Relaxed structures: Ag5Al3

In Ag5Al3, every Al atom was replaced by Ga, In or Tl. Each began in the structure of Ag5Al3, and the atoms and the lattice relaxed within its symmetry.

Ag5Al3 (C2/m), relaxed in r2SCAN:
{"group": "C2/m", "cell": {"a": 11.984, "b": 2.919, "c": 9.489, "beta": 127.45}, "sites": [["Ag", "2a", 0, 0, 0], ["Ag", "4i", 0.1177, 0, 0.3722], ["Ag", "4i", 0.2354, 0, 0.7474], ["Al", "2d", 0, 0.5, 0.5], ["Al", "4i", 0.1235, 0.5, 0.8806]]}

Ag5Al3 (C2/m), relaxed in PBEsol:
{"group": "C2/m", "cell": {"a": 11.753, "b": 2.921, "c": 9.427, "beta": 127.16}, "sites": [["Ag", "2a", 0, 0, 0], ["Ag", "4i", 0.1188, 0, 0.373], ["Ag", "4i", 0.2364, 0, 0.7493], ["Al", "2d", 0, 0.5, 0.5], ["Al", "4i", 0.121, 0.5, 0.8788]]}

Ag5Al3 (C2/m), relaxed in HISS:
{"group": "C2/m", "cell": {"a": 11.941, "b": 2.947, "c": 9.582, "beta": 127.56}, "sites": [["Ag", "2a", 0, 0, 0], ["Ag", "4i", 0.1171, 0, 0.3712], ["Ag", "4i", 0.2348, 0, 0.7458], ["Al", "2d", 0, 0.5, 0.5], ["Al", "4i", 0.1246, 0.5, 0.8813]]}

Ag5Al3 (C2/m), relaxed in HSE06:
{"group": "C2/m", "cell": {"a": 11.952, "b": 2.953, "c": 9.577, "beta": 127.5}, "sites": [["Ag", "2a", 0, 0, 0], ["Ag", "4i", 0.1172, 0, 0.3715], ["Ag", "4i", 0.2347, 0, 0.7465], ["Al", "2d", 0, 0.5, 0.5], ["Al", "4i", 0.1238, 0.5, 0.881]]}

Ag5Ga3 (C2/m), relaxed in PBEsol:
{"group": "C2/m", "cell": {"a": 12.29, "b": 2.882, "c": 9.369, "beta": 127.6}, "sites": [["Ag", "2a", 0, 0, 0], ["Ag", "4i", 0.1225, 0, 0.3748], ["Ag", "4i", 0.2415, 0, 0.7494], ["Ga", "2d", 0, 0.5, 0.5], ["Ga", "4i", 0.1232, 0.5, 0.8802]]}

Ag5Ga3 (C2/m), relaxed in HSE06:
{"group": "C2/m", "cell": {"a": 12.542, "b": 2.932, "c": 9.549, "beta": 128.1}, "sites": [["Ag", "2a", 0, 0, 0], ["Ag", "4i", 0.1215, 0, 0.3734], ["Ag", "4i", 0.2398, 0, 0.7463], ["Ga", "2d", 0, 0.5, 0.5], ["Ga", "4i", 0.1257, 0.5, 0.8823]]}

Ag5In3 (C2/m), relaxed in PBEsol (doubtful: the cells may differ in a second way, such as a distortion that only some of them made, so their differences needn't come from the stated change):
{"group": "C2/m", "cell": {"a": 9.621, "b": 3.274, "c": 9.827, "beta": 103.68}, "sites": [["Ag", "2a", 0, 0, 0], ["Ag", "4i", 0.0043, 0.5, 0.2479], ["Ag", "4i", 0.2481, 0, 0.3804], ["In", "2c", 0, 0, 0.5], ["In", "4i", 0.2458, 0, 0.8614]]}

Ag5In3 (C2/m), relaxed in HSE06 (doubtful: the cells may differ in a second way, such as a distortion that only some of them made, so their differences needn't come from the stated change):
{"group": "C2/m", "cell": {"a": 9.841, "b": 3.45, "c": 9.748, "beta": 106.69}, "sites": [["Ag", "2a", 0, 0, 0], ["Ag", "4i", 0.0045, 0.5, 0.247], ["Ag", "4i", 0.2472, 0, 0.3806], ["In", "2c", 0, 0, 0.5], ["In", "4i", 0.2455, 0, 0.8613]]}

Ag5Tl3 (C2/m), relaxed in PBEsol (doubtful: the cells may differ in a second way, such as a distortion that only some of them made, so their differences needn't come from the stated change):
{"group": "C2/m", "cell": {"a": 10.028, "b": 3.392, "c": 9.915, "beta": 107.59}, "sites": [["Ag", "2a", 0, 0, 0], ["Ag", "4i", 0.0133, 0.5, 0.2407], ["Ag", "4i", 0.2419, 0, 0.3841], ["Tl", "2c", 0, 0, 0.5], ["Tl", "4i", 0.2379, 0, 0.8556]]}

Ag5Tl3 (C2/m), relaxed in HISS (doubtful: the cells may differ in a second way, such as a distortion that only some of them made, so their differences needn't come from the stated change):
{"group": "C2/m", "cell": {"a": 10.266, "b": 3.285, "c": 10.387, "beta": 105.45}, "sites": [["Ag", "2a", 0, 0, 0], ["Ag", "4i", 0.0133, 0.5, 0.2425], ["Ag", "4i", 0.2424, 0, 0.3842], ["Tl", "2c", 0, 0, 0.5], ["Tl", "4i", 0.2386, 0, 0.8569]]}

Ag5Tl3 (C2/m), relaxed in HSE06 (doubtful: the cells may differ in a second way, such as a distortion that only some of them made, so their differences needn't come from the stated change):
{"group": "C2/m", "cell": {"a": 10.377, "b": 3.307, "c": 10.409, "beta": 106.8}, "sites": [["Ag", "2a", 0, 0, 0], ["Ag", "4i", 0.0155, 0.5, 0.2397], ["Ag", "4i", 0.2409, 0, 0.385], ["Tl", "2c", 0, 0, 0.5], ["Tl", "4i", 0.2367, 0, 0.855]]}

Ag5Tl3 (C2/m), held on the lattice of Ag5Al3, relaxed in r2SCAN:
{"group": "C2/m", "cell": {"a": 11.983, "b": 2.919, "c": 9.489, "beta": 127.45}, "sites": [["Ag", "2a", 0, 0, 0], ["Ag", "4i", 0.135, 0, 0.3805], ["Ag", "4i", 0.2427, 0.5, 0.2469], ["Tl", "2d", 0, 0.5, 0.5], ["Tl", "4i", 0.1163, 0.5, 0.8706]]}

Ag5Tl3 (C2/m), held on the lattice of Ag5Al3, relaxed in PBEsol:
{"group": "C2/m", "cell": {"a": 11.753, "b": 2.921, "c": 9.427, "beta": 127.15}, "sites": [["Ag", "2a", 0, 0, 0], ["Ag", "4i", 0.1348, 0, 0.3806], ["Ag", "4i", 0.2428, 0.5, 0.246], ["Tl", "2d", 0, 0.5, 0.5], ["Tl", "4i", 0.1159, 0.5, 0.8698]]}

Ag5Tl3 (C2/m), held on the lattice of Ag5Al3, relaxed in HSE06:
{"group": "C2/m", "cell": {"a": 11.951, "b": 2.953, "c": 9.577, "beta": 127.5}, "sites": [["Ag", "2a", 0, 0, 0], ["Ag", "4i", 0.1345, 0, 0.3801], ["Ag", "4i", 0.244, 0.5, 0.2474], ["Tl", "2d", 0, 0.5, 0.5], ["Tl", "4i", 0.1162, 0.5, 0.8708]]}
